Relaxed structures: MgTiO3

A uniaxial stress strained MgTiO3 along [0001]. Positive strain is tensile. The atoms and the rest of the lattice relaxed, so that the only stress is the imposed one.

MgTiO3 (R-3), relaxed in r2SCAN (VASP):
{"group": "R-3", "cell": {"a": 5.055, "c": 13.866}, "sites": [["Mg", "6c", 0, 0, 0.1455], ["O", "18f", 0.0184, 0.3714, 0.9198], ["Ti", "6c", 0, 0, 0.3556]]}

MgTiO3 (R-3), relaxed in MS1 (VASP):
{"group": "R-3", "cell": {"a": 5.074, "c": 13.914}, "sites": [["Mg", "6c", 0, 0, 0.1446], ["O", "18f", 0.0193, 0.3721, 0.9202], ["Ti", "6c", 0, 0, 0.3535]]}

MgTiO3 (R-3), relaxed in vdW-DF-cx (SIESTA):
{"group": "R-3", "cell": {"a": 5.088, "c": 13.934}, "sites": [["Mg", "6c", 0, 0, 0.1437], ["O", "18f", 0.0179, 0.6437, 0.9203], ["Ti", "6c", 0, 0, 0.3559]]}

MgTiO3 (R-3), -1.5% uniaxial strain along [0001], relaxed in r2SCAN (VASP):
{"group": "R-3", "cell": {"a": 5.069, "c": 13.658}, "sites": [["Mg", "6c", 0, 0, 0.1447], ["O", "18f", 0.019, 0.3718, 0.9195], ["Ti", "6c", 0, 0, 0.3559]]}

MgTiO3 (R-3), -1.5% uniaxial strain along [0001], relaxed in MS1 (VASP):
{"group": "R-3", "cell": {"a": 5.09, "c": 13.706}, "sites": [["Mg", "6c", 0, 0, 0.1438], ["O", "18f", 0.0193, 0.7058, 0.2532], ["Ti", "6c", 0, 0, 0.354]]}

MgTiO3 (R-3), -1.5% uniaxial strain along [0001], relaxed in vdW-DF-cx (SIESTA):
{"group": "R-3", "cell": {"a": 5.103, "c": 13.724}, "sites": [["Mg", "6c", 0, 0, 0.1428], ["O", "18f", 0.0184, 0.6438, 0.92], ["Ti", "6c", 0, 0, 0.3562]]}

MgTiO3 (R-3), -3% uniaxial strain along [0001], relaxed in r2SCAN (VASP):
{"group": "R-3", "cell": {"a": 5.085, "c": 13.45}, "sites": [["Mg", "6c", 0, 0, 0.1438], ["O", "18f", 0.0193, 0.7055, 0.2526], ["Ti", "6c", 0, 0, 0.3563]]}

MgTiO3 (R-3), -3% uniaxial strain along [0001], relaxed in MS1 (VASP):
{"group": "R-3", "cell": {"a": 5.105, "c": 13.498}, "sites": [["Mg", "6c", 0, 0, 0.143], ["O", "18f", 0.0191, 0.3131, 0.2529], ["Ti", "6c", 0, 0, 0.3543]]}

MgTiO3 (R-3), -3% uniaxial strain along [0001], relaxed in vdW-DF-cx (SIESTA):
{"group": "R-3", "cell": {"a": 5.118, "c": 13.515}, "sites": [["Mg", "6c", 0, 0, 0.142], ["O", "18f", 0.0189, 0.3748, 0.9197], ["Ti", "6c", 0, 0, 0.3567]]}

MgTiO3 (R-3), -4.5% uniaxial strain along [0001], relaxed in r2SCAN (VASP):
{"group": "R-3", "cell": {"a": 5.101, "c": 13.242}, "sites": [["Mg", "6c", 0, 0, 0.1428], ["O", "18f", 0.019, 0.3132, 0.2524], ["Ti", "6c", 0, 0, 0.3568]]}

MgTiO3 (R-3), -4.5% uniaxial strain along [0001], relaxed in MS1 (VASP):
{"group": "R-3", "cell": {"a": 5.121, "c": 13.289}, "sites": [["Mg", "6c", 0, 0, 0.1421], ["O", "18f", 0.0188, 0.7063, 0.2526], ["Ti", "6c", 0, 0, 0.355]]}

MgTiO3 (R-3), -4.5% uniaxial strain along [0001], relaxed in vdW-DF-cx (SIESTA):
{"group": "R-3", "cell": {"a": 5.135, "c": 13.306}, "sites": [["Mg", "6c", 0, 0, 0.1409], ["O", "18f", 0.0194, 0.6443, 0.9194], ["Ti", "6c", 0, 0, 0.3572]]}

MgTiO3 (R-3), -4.5% uniaxial strain along [0001], other dimensions held, relaxed in r2SCAN (VASP):
{"group": "R-3", "cell": {"a": 5.054, "c": 13.242}, "sites": [["Mg", "6c", 0, 0, 0.1434], ["O", "18f", 0.0178, 0.705, 0.2522], ["Ti", "6c", 0, 0, 0.3566]]}

MgTiO3 (R-3), -4.5% uniaxial strain along [0001], other dimensions held, relaxed in MS1 (VASP):
{"group": "R-3", "cell": {"a": 5.075, "c": 13.289}, "sites": [["Mg", "6c", 0, 0, 0.1427], ["O", "18f", 0.0177, 0.7056, 0.2524], ["Ti", "6c", 0, 0, 0.3549]]}

MgTiO3 (R-3), -4.5% uniaxial strain along [0001], other dimensions held, relaxed in vdW-DF-cx (SIESTA):
{"group": "R-3", "cell": {"a": 5.088, "c": 13.306}, "sites": [["Mg", "6c", 0, 0, 0.1416], ["O", "18f", 0.02, 0.6455, 0.9192], ["Ti", "6c", 0, 0, 0.357]]}
